LaNiZnGe2 (I-4m2)

LaNiZnGe2 was modelled from LaPdZnGe2 (I-4m2) by replacing Pd by Ni.

We optimised the atoms and lattice with plane-wave r2SCAN in our DFT code, keeping the symmetry. For comparison we relaxed it with PBEsol (our DFT code).

Computing times, on virtual CPUs of a shared AMD EPYC server
Method | k-points | One run
r2SCAN (our DFT code) | 9×9×9 | 52 s on 1 CPU
PBEsol (our DFT code) | 9×9×9 | 25 s on 1 CPU
SCAN+rVV10 (VASP) | 9×9×9 | not given
rSCAN (VASP) | 9×9×9 | not given
HSE06 (our DFT code) | 7×7×7 | 61 s on 4 CPUs
HISS+SOC (our DFT code) | 7×7×7 | 3.4 min on 12 CPUs
PBEsol+DMFT (w2dynamics) | 10×10×10 | not given
One run is the wall time to compute the 5-atom cell from scratch, at fixed geometry with those k-points, plus any analysis of its bands, orbitals and charges, which differs between methods. DMFT's k-points and times are for primitive cells, which can have fewer atoms, and one run covers its bands and all the iterations of its loop.

The properties listed below are for a state with no moment on Ni. The plasma energy is the unscreened one, from the bands' slopes on the Fermi surface, which was sampled on a fine grid of its own, and not on the k-mesh. It is not the plasmon's energy, which is shifted by transitions between bands. Among metals that have been measured, Drude fits to optical data mostly come within 10% of such values for simple and noble metals. They are up to about 40% lower for transition metals and their compounds, and lower still for strongly correlated ones. The mean over directions is a root mean square. The resistivity is only the part that phonons cause in a perfect, ordered crystal, by the Boltzmann equation with harmonic phonons and no thermal expansion. In tests, half of 74 compounds measured 1.1 to 2 times r2SCAN's value, or 1.2 to 2.1 times PBEsol's, in part from their defects. A quarter measured more, carbides often several times as much, and a few about a third less than was computed. The mean over directions is the inverse of the mean conductivity, and is near a polycrystal's value.

The crystal is tetragonal (I-4m2). Its primitive cell in extended XYZ format, in Å:
5
Lattice="0 -4.186 0 -4.186 0 0 2.093 -2.093 -5.1865" pbc="T T T"
Zn -2.093 -4.186 -2.593
Ge -2.093 -2.093 -1.294
Ge 0 -4.186 -3.893
Ni 0 -2.093 -2.593
La 0 0 0

At 0 K, r2SCAN finds no imaginary vibration in a supercell of 135 atoms, though the machine-learned potential SevenNet-l3i5 finds it unstable, with imaginary vibration at the zone centre (down to 33i cm⁻¹).

Method | Formation energy (eV/atom) | Volume per atom (Å³) | Resistivity from phonons at 300 K (mean over directions), in μΩ cm | Drude plasma energy (mean over directions), in eV
r2SCAN | −0.639 | 18.18 | 26.7 | 3.90
PBEsol | −0.645 | 17.69 | 24.2 | 3.85

It has no band gap in r2SCAN. It has none in HSE06 or HISS+SOC either. Dynamical mean-field theory (PBEsol+DMFT in w2dynamics; U = 8.5 eV and J = 0.93 eV on Ni d; no 4f states) describes the paramagnet at 600 K. Such results depend on U and J. The paramagnet is a Fermi liquid. It has a mass enhancement of 1.1 and no large unscreened d moment.